TiCo4Al5 (P4/mmm)

The starting structure is a calculated one from the Alexandria database (agm006032618).

The geometry is from r2SCAN (VASP, 450 eV cutoff) under symmetry constraints. Single-point runs followed with the hybrid HSE06 (VASP). Values from the machine-learned potential MACE-MPA-0 follow a separate relaxation.

Computing times, on virtual CPUs of a shared Intel Xeon server
Method | k-points | One run
r2SCAN (VASP) | 12×12×2 | not given
r2SCAN (GPAW) | 12×12×2 | 4.3 min on 4 CPUs
OFR2 (VASP) | 12×12×2 | not given
LAK (VASP) | 12×12×2 | not given
HSE06 (VASP) | 12×12×2 | not given
MACE-MPA-0 | n/a | under 1 s on 1 CPU
One run is the wall time to compute the 10-atom cell from scratch, at fixed geometry with those k-points, plus any analysis of its bands, orbitals and charges, which differs between methods. HSE06 (VASP) takes its exact exchange from every second k-point along each axis.

The properties listed below are for a state with no moment on Co. HSE06 tends to make a metal's bands too wide and its moments too large, so a GGA is often nearer to measurement. The density of states is a broadened average over interpolated bands, and can be 20% or more from the value at the Fermi level itself.

The crystal is tetragonal, P4/mmm (No. 123), with a = 2.811 Å, c = 15.410 Å. Its sites are Al 1d (1/2, 1/2, 1/2), 2h (1/2, 1/2, 0.1304), 2h (1/2, 1/2, 0.3153); Ti 1a (0, 0, 0); Co 2g (0, 0, 0.2238), 2g (0, 0, 0.4083).

Property | r2SCAN | HSE06 | MACE-MPA-0
Formation energy (eV/atom) | −0.540 | n/a | −0.571
Volume per atom (Å³) | 12.17 | n/a | 12.47
Bulk modulus (GPa) | n/a | n/a | 176
Density of states at E_F (states/eV per atom) | 0.41 | 0.19 | n/a

It has no band gap in r2SCAN, and the states at the Fermi level are mainly Co d and Ti d. It has none in HSE06 either. RPA@r2SCAN in the program VASP has no result, as it didn't converge within the allowed steps. The force field EAM has no result, as it relaxes the crystal to another structure.

At 0 K, MACE-MPA-0 finds no imaginary vibration in a supercell of 40 atoms.